Relaxed structures: HfZrCu3

Films of HfZrCu3 were cut with (001) or (010) faces. Each has the bulk's composition, and bare surfaces. Indices refer to the conventional cell of the ordered crystal (Cmcm). The in-plane lattice was held at the bulk's, and all atoms relaxed.

HfZrCu3 (Cmcm), relaxed in PBEsol:
{"group": "Cmcm", "cell": {"a": 2.91, "b": 25.16, "c": 4.215}, "sites": [["Cu", "4c", 0, 0.3265, 0.75], ["Cu", "4c", 0, 0.3799, 0.25], ["Cu", "4c", 0, 0.4761, 0.25], ["Hf", "4c", 0, 0.2107, 0.75], ["Zr", "4c", 0, 0.0728, 0.25]]}

HfZrCu3 (Cmcm), relaxed in r2SCAN+SOC:
{"group": "Cmcm", "cell": {"a": 3.012, "b": 25.1, "c": 4.198}, "sites": [["Cu", "4c", 0, 0.3254, 0.75], ["Cu", "4c", 0, 0.3796, 0.25], ["Cu", "4c", 0, 0.476, 0.25], ["Hf", "4c", 0, 0.2106, 0.75], ["Zr", "4c", 0, 0.0736, 0.25]]}

The (001) surface of HfZrCu3 (Cmcm), 8.4 Å film, relaxed in r2SCAN:
20
Lattice="12.6638 -0.0448 0 -0.3458 2.9842 0 0 0 19.3154" pbc="T T F"
Cu 9.451 1.095 6.484
Cu 11.899 1.379 6.498
Cu 4.142 1.992 6.504
Zr 1.88 0.218 6.716
Hf 6.943 2.317 6.652
Hf 5.246 0.608 8.547
Zr 10.472 2.725 8.538
Cu 8.107 0.939 8.613
Cu 0.427 1.562 8.635
Cu 2.825 1.839 8.688
Cu 9.493 1.1 10.627
Cu 11.891 1.378 10.68
Cu 4.211 2 10.702
Zr 1.846 0.214 10.777
Hf 7.072 2.331 10.768
Zr 10.439 2.722 12.599
Hf 5.375 0.623 12.664
Cu 8.176 0.947 12.811
Cu 0.419 1.561 12.817
Cu 2.867 1.844 12.832

The (001) surface of HfZrCu3 (Cmcm), 8.4 Å film, relaxed in PBEsol:
20
Lattice="12.6636 0.0028 0 -0.3349 2.8903 0 0 0 19.3154" pbc="T T F"
Cu 9.438 1.094 6.479
Cu 11.89 1.378 6.493
Cu 4.124 1.942 6.49
Hf 6.921 2.266 6.637
Zr 1.857 0.215 6.69
Hf 5.264 0.61 8.544
Zr 10.47 2.678 8.537
Cu 8.124 0.941 8.617
Cu 0.428 1.514 8.634
Cu 2.827 1.792 8.674
Cu 9.501 1.101 10.642
Cu 11.9 1.379 10.682
Cu 4.204 1.952 10.699
Zr 1.859 0.215 10.779
Hf 7.065 2.283 10.771
Zr 10.471 2.678 12.626
Hf 5.407 0.627 12.679
Cu 8.204 0.951 12.826
Cu 0.438 1.515 12.823
Cu 2.89 1.799 12.837

The (001) surface of HfZrCu3 (Cmcm), 8.4 Å film, relaxed in r2SCAN+SOC:
20
Lattice="12.6394 -0.0517 0 -0.3467 2.9923 0 0 0 19.3154" pbc="T T F"
Cu 9.432 1.093 6.484
Cu 11.878 1.376 6.497
Cu 4.143 1.996 6.509
Zr 1.879 0.218 6.722
Hf 6.935 2.32 6.656
Zr 10.453 2.727 8.539
Hf 5.237 0.607 8.55
Cu 8.088 0.937 8.614
Cu 0.425 1.565 8.635
Cu 2.821 1.843 8.689
Cu 9.472 1.097 10.626
Cu 11.868 1.375 10.681
Cu 4.205 2.003 10.701
Zr 1.839 0.213 10.777
Hf 7.055 2.334 10.765
Zr 10.414 2.723 12.593
Hf 5.357 0.621 12.659
Cu 8.15 0.944 12.806
Cu 0.415 1.564 12.819
Cu 2.86 1.848 12.831

The (010) surface of HfZrCu3 (Cmcm), 12.6 Å film, relaxed in r2SCAN:
10
Lattice="4.2015 0 0 0 3.0041 0 0 0 23.607" pbc="T T F"
Hf 3.151 1.502 6.651
Cu 1.05 0 7.377
Cu 3.151 0 8.788
Zr 1.05 1.502 9.962
Cu 3.151 0 11.202
Cu 1.05 0 12.405
Zr 3.151 1.502 13.645
Cu 1.05 0 14.819
Cu 3.151 0 16.23
Hf 1.05 1.502 16.956

The (010) surface of HfZrCu3 (Cmcm), 12.6 Å film, relaxed in PBEsol:
10
Lattice="4.2152 0 0 0 2.9096 0 0 0 23.607" pbc="T T F"
Hf 3.161 1.455 6.619
Cu 1.054 0 7.41
Cu 3.161 0 8.787
Zr 1.054 1.455 9.982
Cu 3.161 0 11.201
Cu 1.054 0 12.406
Zr 3.161 1.455 13.625
Cu 1.054 0 14.82
Cu 3.161 0 16.197
Hf 1.054 1.455 16.988

The (010) surface of HfZrCu3 (Cmcm), 12.6 Å film, relaxed in r2SCAN+SOC:
10
Lattice="4.1979 0 0 0 3.0123 0 0 0 23.607" pbc="T T F"
Hf 3.148 1.506 6.661
Cu 1.049 0 7.379
Cu 3.148 0 8.792
Zr 1.049 1.506 9.963
Cu 3.148 0 11.203
Cu 1.049 0 12.404
Zr 3.148 1.506 13.644
Cu 1.049 0 14.815
Cu 3.148 0 16.228
Hf 1.049 1.506 16.946
